Relaxed structures: CoNiGeSi

Biaxial strain was applied to CoNiGeSi in the (001) plane. Positive strain is tensile. Indices refer to the conventional cell of the ordered crystal (Pmn21). The atoms and the rest of the lattice relaxed, so that the only stress is the imposed one.

CoNiGeSi (Pmn21), relaxed in PBE (VASP):
{"group": "Pmn2_1", "cell": {"a": 3.248, "b": 5.323, "c": 5.877}, "sites": [["Co", "2a", 0, 0.7651, 0.8071], ["Ge", "2a", 0, 0.4361, 0.075], ["Ni", "2a", 0, 0.2455, 0.6934], ["Si", "2a", 0, 0.9416, 0.4245]]}

CoNiGeSi (Pmn21), relaxed in LDA (CP2K):
{"group": "Pmn2_1", "cell": {"a": 3.196, "b": 5.186, "c": 5.734}, "sites": [["Co", "2a", 0, 0.7634, 0.807], ["Ge", "2a", 0, 0.4372, 0.0769], ["Ni", "2a", 0, 0.2472, 0.6931], ["Si", "2a", 0, 0.9418, 0.4231]]}

CoNiGeSi (Pmn21), -1.2% biaxial strain in the (001) plane, relaxed in PBE (VASP) (doubtful):
{"group": "Pmn2_1", "cell": {"a": 3.209, "b": 5.259, "c": 5.947}, "sites": [["Co", "2a", 0, 0.7641, 0.8061], ["Ge", "2a", 0, 0.4357, 0.0729], ["Ni", "2a", 0, 0.2458, 0.6946], ["Si", "2a", 0, 0.9425, 0.4263]]}

CoNiGeSi (Pmn21), -1.2% biaxial strain in the (001) plane, relaxed in LDA (CP2K):
{"group": "Pmn2_1", "cell": {"a": 3.158, "b": 5.124, "c": 5.802}, "sites": [["Co", "2a", 0, 0.7625, 0.8062], ["Ge", "2a", 0, 0.4367, 0.0747], ["Ni", "2a", 0, 0.2474, 0.6942], ["Si", "2a", 0, 0.9425, 0.4249]]}

CoNiGeSi (Pmn21), -2.4% biaxial strain in the (001) plane, relaxed in PBE (VASP) (doubtful):
{"group": "Pmn2_1", "cell": {"a": 3.17, "b": 5.195, "c": 6.022}, "sites": [["Co", "2a", 0, 0.763, 0.805], ["Ge", "2a", 0, 0.4357, 0.0707], ["Ni", "2a", 0, 0.246, 0.6962], ["Si", "2a", 0, 0.9436, 0.4282]]}

CoNiGeSi (Pmn21), -2.4% biaxial strain in the (001) plane, relaxed in LDA (CP2K):
{"group": "Pmn2_1", "cell": {"a": 3.119, "b": 5.061, "c": 5.873}, "sites": [["Co", "2a", 0, 0.7615, 0.8051], ["Ge", "2a", 0, 0.4365, 0.0725], ["Ni", "2a", 0, 0.2475, 0.6955], ["Si", "2a", 0, 0.9435, 0.4268]]}

CoNiGeSi (Pmn21), -3.6% biaxial strain in the (001) plane, relaxed in PBE (VASP) (doubtful):
{"group": "Pmn2_1", "cell": {"a": 3.131, "b": 5.131, "c": 6.103}, "sites": [["Co", "2a", 0, 0.7616, 0.8036], ["Ge", "2a", 0, 0.4359, 0.0684], ["Ni", "2a", 0, 0.246, 0.698], ["Si", "2a", 0, 0.9451, 0.4301]]}

CoNiGeSi (Pmn21), -3.6% biaxial strain in the (001) plane, relaxed in LDA (CP2K):
{"group": "Pmn2_1", "cell": {"a": 3.081, "b": 4.999, "c": 5.951}, "sites": [["Co", "2a", 0, 0.7604, 0.8038], ["Ge", "2a", 0, 0.4366, 0.0703], ["Ni", "2a", 0, 0.2474, 0.6972], ["Si", "2a", 0, 0.9448, 0.4287]]}

CoNiGeSi (Pmn21), -3.6% biaxial strain in the (001) plane, other dimensions held, relaxed in PBE (VASP) (doubtful):
{"group": "Pmn2_1", "cell": {"a": 3.131, "b": 5.131, "c": 5.877}, "sites": [["Co", "2a", 0, 0.7645, 0.8073], ["Ge", "2a", 0, 0.4339, 0.0717], ["Ni", "2a", 0, 0.2478, 0.6936], ["Si", "2a", 0, 0.9406, 0.4274]]}

CoNiGeSi (Pmn21), -3.6% biaxial strain in the (001) plane, other dimensions held, relaxed in LDA (CP2K):
{"group": "Pmn2_1", "cell": {"a": 3.081, "b": 4.999, "c": 5.734}, "sites": [["Co", "2a", 0, 0.7632, 0.8074], ["Ge", "2a", 0, 0.4342, 0.0734], ["Ni", "2a", 0, 0.2494, 0.6932], ["Si", "2a", 0, 0.9404, 0.4261]]}
